Relaxed structures: ZnGeN2

In ZnGeN2, a fraction x of the Ge atoms was replaced by Si. Every composition used one cell of 16 atoms with 4 of these sites, and the atoms and the lattice relaxed.

ZnGeN2 (P21/c), relaxed in PBE:
{"group": "P2_1/c", "cell": {"a": 5.552, "b": 6.449, "c": 5.528, "beta": 91.25}, "sites": [["Ge", "4e", 0.1678, 0.6372, 0.5842], ["N", "4e", 0.1782, 0.1223, 0.923], ["N", "4e", 0.2982, 0.6467, 0.8991], ["Zn", "4e", 0.3237, 0.1329, 0.5939]]}

ZnGeN2 (P21/c), relaxed in r2SCAN:
{"group": "P2_1/c", "cell": {"a": 5.478, "b": 6.382, "c": 5.47, "beta": 91.22}, "sites": [["Ge", "4e", 0.1673, 0.6373, 0.5844], ["N", "4e", 0.1794, 0.1218, 0.9234], ["N", "4e", 0.2962, 0.6468, 0.8991], ["Zn", "4e", 0.325, 0.1326, 0.5937]]}

Zn4SiGe3N8 (P1), relaxed in PBE:
16
Lattice="5.5038 -0.0251 -0.0114 -0.0291 6.4024 0.0014 -0.1358 0.0018 5.4677" pbc="T T T"
N 4.474 5.61 0.389
Zn 1.784 2.335 0.55
Ge 0.884 5.517 0.452
N 3.886 2.253 0.636
N 1.559 5.447 2.188
Zn 3.65 5.546 2.216
Si 4.527 2.319 2.274
N 0.818 2.383 2.305
N 4.387 3.894 3.099
Zn 1.711 0.852 3.226
N 3.82 1.012 3.24
Ge 0.802 4.052 3.189
Zn 3.575 4.018 4.938
N 1.485 4.112 4.92
N 0.882 0.783 5.04
Ge 4.468 0.9 5

Zn2SiGeN4 (P21), relaxed in PBE:
{"group": "P2_1", "cell": {"a": 5.413, "b": 6.353, "c": 5.459, "beta": 91.82}, "sites": [["Ge", "2a", 0.3328, 0.3602, 0.1607], ["N", "2a", 0.1336, 0.1469, 0.2889], ["N", "2a", 0.1759, 0.6256, 0.1632], ["N", "2a", 0.3194, 0.3883, 0.8092], ["N", "2a", 0.3434, 0.8427, 0.712], ["Si", "2a", 0.1692, 0.6351, 0.8351], ["Zn", "2a", 0.1499, 0.1321, 0.6734], ["Zn", "2a", 0.3423, 0.869, 0.327]]}

Zn2SiGeN4 (P21), relaxed in r2SCAN:
{"group": "P2_1", "cell": {"a": 5.362, "b": 6.293, "c": 5.391, "beta": 91.81}, "sites": [["Ge", "2a", 0.3329, 0.3604, 0.1606], ["N", "2a", 0.1344, 0.1471, 0.2875], ["N", "2a", 0.1763, 0.6251, 0.165], ["N", "2a", 0.3192, 0.3882, 0.8086], ["N", "2a", 0.3437, 0.8432, 0.7135], ["Si", "2a", 0.1689, 0.6351, 0.8356], ["Zn", "2a", 0.1504, 0.1315, 0.6728], ["Zn", "2a", 0.3423, 0.8694, 0.328]]}

Zn4Si3GeN8 (P1), relaxed in PBE:
16
Lattice="5.4124 -0.0261 -0.0395 -0.0303 6.3096 -0.0005 -0.1618 0.0002 5.3532" pbc="T T T"
Si 0.836 5.416 0.425
N 4.461 5.495 0.365
Zn 1.747 2.333 0.533
N 3.838 2.236 0.587
N 1.43 5.279 2.079
Zn 3.54 5.455 2.129
Si 4.467 2.305 2.214
N 0.843 2.421 2.323
N 4.362 3.872 3.02
N 3.758 0.986 3.139
Si 0.74 4.01 3.105
Zn 1.66 0.8 3.157
Zn 3.448 3.972 4.793
N 1.342 4.134 4.753
Ge 4.395 0.865 4.883
N 0.894 0.69 5.001

Zn4Si3GeN8 (P1), relaxed in r2SCAN:
16
Lattice="5.3476 -0.0245 -0.039 -0.0283 6.2532 -0.0011 -0.1597 -0.0004 5.3058" pbc="T T T"
Si 0.826 5.37 0.423
N 4.401 5.451 0.359
Zn 1.73 2.317 0.525
N 3.8 2.215 0.577
N 1.409 5.235 2.063
Zn 3.495 5.409 2.111
Si 4.416 2.285 2.193
N 0.842 2.399 2.302
N 4.304 3.838 2.991
Zn 1.644 0.791 3.129
N 3.721 0.975 3.113
Si 0.732 3.973 3.078
N 1.322 4.095 4.714
Ge 4.343 0.857 4.84
Zn 3.404 3.935 4.751
N 0.887 0.684 4.958

ZnSiN2 (P21/c), relaxed in r2SCAN:
{"group": "P2_1/c", "cell": {"a": 5.306, "b": 6.211, "c": 5.257, "beta": 92.48}, "sites": [["N", "4e", 0.1776, 0.1156, 0.9348], ["N", "4e", 0.2766, 0.6578, 0.892], ["Si", "4e", 0.1568, 0.6368, 0.5801], ["Zn", "4e", 0.3306, 0.1287, 0.5988]]}
